Relaxed structures: Hf4TiV2N7

The amount of Zr in Hf4TiV2N7 was varied, by putting it in place of one Hf atom (site 4 of 4) in cells of 42 and 14 atoms. In each cell the atoms and the lattice relaxed.

Hf4TiV2N7 (R3m), not the ground state, relaxed in r2SCAN (doubtful):
{"group": "R3m", "cell": {"a": 3.119, "c": 52.393}, "sites": [["Hf", "3a", 0, 0, 0.1468], ["Hf", "3a", 0, 0, 0.4284], ["Hf", "3a", 0, 0, 0.5724], ["Hf", "3a", 0, 0, 0.7112], ["N", "3a", 0, 0, 0.0695], ["N", "3a", 0, 0, 0.2152], ["N", "3a", 0, 0, 0.3528], ["N", "3a", 0, 0, 0.5038], ["N", "3a", 0, 0, 0.6409], ["N", "3a", 0, 0, 0.7879], ["N", "3a", 0, 0, 0.93], ["Ti", "3a", 0, 0, 0.995], ["V", "3a", 0, 0, 0.2869], ["V", "3a", 0, 0, 0.8592]]}

Zr substituting for Hf (site 4 of 4) in Hf4TiV2N7 (R3m), 8.33% Zr, spin-polarized, relaxed in PBEsol (doubtful):
42
Lattice="4.6489 -2.6841 -0.0012 4.6492 2.6845 -0.0006 -1.553 0.8966 17.3805" pbc="T T T"
N 1.57 -0.883 0.975
N 4.649 -0.918 0.975
N 3.077 1.803 0.976
Hf 3.099 -1.789 2.308
Hf 1.55 0.895 2.309
Zr 4.647 0.896 2.316
N 6.218 -0.011 3.648
N -0.001 0.023 3.654
N 3.079 -0.01 3.654
Hf 4.65 -0.89 4.967
Hf 3.098 1.79 4.97
Hf 6.195 1.787 4.967
N 3.104 -1.786 6.312
N 1.549 0.889 6.313
N 4.641 0.9 6.312
Hf 6.197 0.001 7.64
Hf -0.001 0 7.657
Hf 3.099 0.001 7.657
N 4.593 -0.925 8.943
N 1.549 -0.831 8.944
N 3.151 1.76 8.942
V 4.804 0.806 10.006
V 7.589 0.805 10.007
V 1.548 1.078 10.008
N 3.099 0.002 11.188
N 4.647 2.684 11.188
N 6.197 0.001 11.261
Hf 1.548 -0.885 12.474
Hf 4.64 -0.898 12.473
Hf 3.107 1.785 12.471
N 3.105 -1.783 13.744
N 1.548 0.887 13.745
N 4.642 0.899 13.753
V 6.232 -0.019 14.887
V -0.008 0.032 14.951
V 3.068 -0.009 14.95
N 4.646 -0.877 16.014
N 3.108 1.785 16.023
N 6.182 1.784 16.014
Ti 1.544 0.904 17.144
Ti 4.652 0.893 17.14
Ti 7.738 0.896 17.143

Zr substituting for Hf (site 4 of 4) in Hf4TiV2N7 (R3m), 25% Zr, not the ground state, relaxed in PBEsol (doubtful):
14
Lattice="-3.0954 0 0 1.5477 -2.6807 0 1.5477 0.8936 17.4402" pbc="T T T"
N -1.548 -0.894 0.943
Zr 0 -1.787 2.323
N 0 0 3.7
Hf -1.548 -0.894 4.994
N 0 -1.787 6.354
Hf 0 0 7.688
N 1.548 -0.894 8.956
V 0 -1.787 10.081
N 0 0 11.24
Hf 1.548 -0.894 12.511
N 0 -1.787 13.79
V 0 0 14.968
N 1.548 -0.894 16.058
Ti 0 -1.787 17.195

Zr substituting for Hf (site 4 of 4) in Hf4TiV2N7 (R3m), 25% Zr, not the ground state, relaxed in r2SCAN (doubtful):
14
Lattice="-3.1202 0 0 1.5601 -2.7021 0 1.5601 0.9007 17.5322" pbc="T T T"
N -1.56 -0.901 0.962
Zr 0 -1.801 2.347
N 0 0 3.734
Hf -1.56 -0.901 5.015
N 0 -1.801 6.389
Hf 0 0 7.737
N 1.56 -0.901 8.974
V 0 -1.801 10.122
N 0 0 11.317
Hf 1.56 -0.901 12.571
N 0 -1.801 13.837
V 0 0 15.059
N 1.56 -0.901 16.153
Ti 0 -1.801 17.275

Zr substituting for Hf (site 4 of 4) in Hf4TiV2N7 (R3m), 25% Zr, not the ground state, relaxed in HSE06 (doubtful):
14
Lattice="-3.1244 0 0 1.5622 -2.7058 0 1.5622 0.9019 17.33" pbc="T T T"
N -1.562 -0.902 0.957
Zr 0 -1.804 2.33
N 0 0 3.662
Hf -1.562 -0.902 4.924
N 0 -1.804 6.323
Hf 0 0 7.677
N 1.562 -0.902 8.873
V 0 -1.804 9.994
N 0 0 11.204
Hf 1.562 -0.902 12.433
N 0 -1.804 13.672
V 0 0 14.924
N 1.562 -0.902 15.982
Ti 0 -1.804 17.019
